Relaxed structures: BeSiN2

Films of BeSiN2 with (110) faces were cut to different thicknesses. Each has the bulk's composition, and bare surfaces. Indices refer to the conventional cell of the ordered crystal (I-42d). The in-plane lattice was held at the bulk's, and all atoms relaxed.

BeSiN2 (I-42d), relaxed in PBE (GPAW):
{"group": "I-42d", "cell": {"a": 4.087, "c": 8.191}, "sites": [["Be", "4a", 0, 0, 0], ["N", "8d", 0.2457, 0.25, 0.625], ["Si", "4b", 0, 0, 0.5]]}

The (110) surface of BeSiN2 (I-42d), 5.8 Å film, relaxed in PBE (GPAW):
16
Lattice="5.0124 0.0008 0 -1.6804 4.7223 0 0 0 17.3479" pbc="T T F"
N 0.071 1.717 6.54
N 1.711 4.064 6.459
Si 4.85 0.056 6.739
Be 1.548 2.477 6.717
Be 2.506 0.022 7.756
N 2.536 1.77 7.947
Si -0.809 2.341 7.904
N -0.753 4.084 7.872
N 0.03 1.769 9.401
Si 1.697 2.341 9.444
N 1.754 4.085 9.476
Be 0 0.022 9.592
Si 2.344 0.056 10.609
Be 4.054 2.477 10.631
N 2.578 1.718 10.808
N -0.795 4.064 10.889

The (110) surface of BeSiN2 (I-42d), 7.2 Å film, relaxed in PBE (GPAW):
20
Lattice="5.0124 0.0008 0 -1.6804 4.7223 0 0 0 18.7883" pbc="T T F"
N 0.054 1.725 6.539
N 1.694 4.055 6.453
Si 4.825 0.063 6.72
Be 1.543 2.466 6.706
N 2.537 1.755 7.947
Si -0.818 2.342 7.92
N -0.795 4.097 7.907
Be 0.848 4.703 7.865
N 0.024 1.767 9.382
Si 1.693 2.342 9.394
N 1.676 4.108 9.406
Be -1.67 4.715 9.394
N 2.529 1.744 10.841
Be -0.815 2.347 10.924
N -0.794 4.098 10.881
Si 0.851 4.708 10.869
Si 4.891 0.157 12.068
Be 1.527 2.442 12.082
N 1.725 4.094 12.25
N 0.08 1.767 12.336

The (110) surface of BeSiN2 (I-42d), 8.6 Å film, relaxed in PBE (GPAW):
24
Lattice="5.0124 0.0008 0 -1.6804 4.7223 0 0 0 20.2287" pbc="T T F"
N 0.054 1.734 6.538
N 1.696 4.063 6.451
Si 4.826 0.071 6.72
Be 1.543 2.475 6.706
N 2.534 1.763 7.945
Si -0.823 2.356 7.909
N -0.791 4.107 7.898
Be 0.847 4.712 7.853
Be 0.017 0.004 9.422
N 0.02 1.783 9.381
Si 1.695 2.344 9.403
N 1.69 4.105 9.404
N 2.53 1.744 10.825
Be -0.823 2.365 10.807
N -0.821 4.144 10.848
Si 0.855 4.705 10.826
N 0.049 1.746 12.331
N 1.693 4.124 12.284
Si -1.664 4.717 12.32
Be 1.687 2.351 12.376
Be 2.383 0.114 13.523
Si 3.986 2.433 13.509
N -0.786 4.096 13.69
N 2.536 1.702 13.777

The (110) surface of BeSiN2 (I-42d), 10.1 Å film, relaxed in PBE (GPAW):
28
Lattice="5.0124 0.0008 0 -1.6804 4.7223 0 0 0 21.6691" pbc="T T F"
N 1.688 4.059 6.449
N 0.045 1.73 6.534
Si 4.819 0.067 6.716
Be 1.534 2.471 6.702
N 2.526 1.759 7.943
Si -0.831 2.351 7.907
N -0.798 4.103 7.895
Be 0.84 4.708 7.852
N 0.01 1.777 9.376
Si 1.682 2.344 9.393
N 1.683 4.105 9.401
Be -1.667 4.722 9.415
N 2.513 1.742 10.826
Be -0.824 2.35 10.835
N -0.813 4.132 10.844
Si 0.855 4.702 10.835
N -0.005 1.756 12.294
Be 1.671 2.349 12.254
N 1.695 4.122 12.268
Si -1.659 4.713 12.276
N -0.825 4.115 13.726
N 2.546 1.738 13.774
Si -0.827 2.356 13.762
Be 0.844 4.714 13.817
Be 4.865 0.089 14.967
Si 1.538 2.522 14.953
N 0.051 1.739 15.135
N 1.74 4.133 15.22
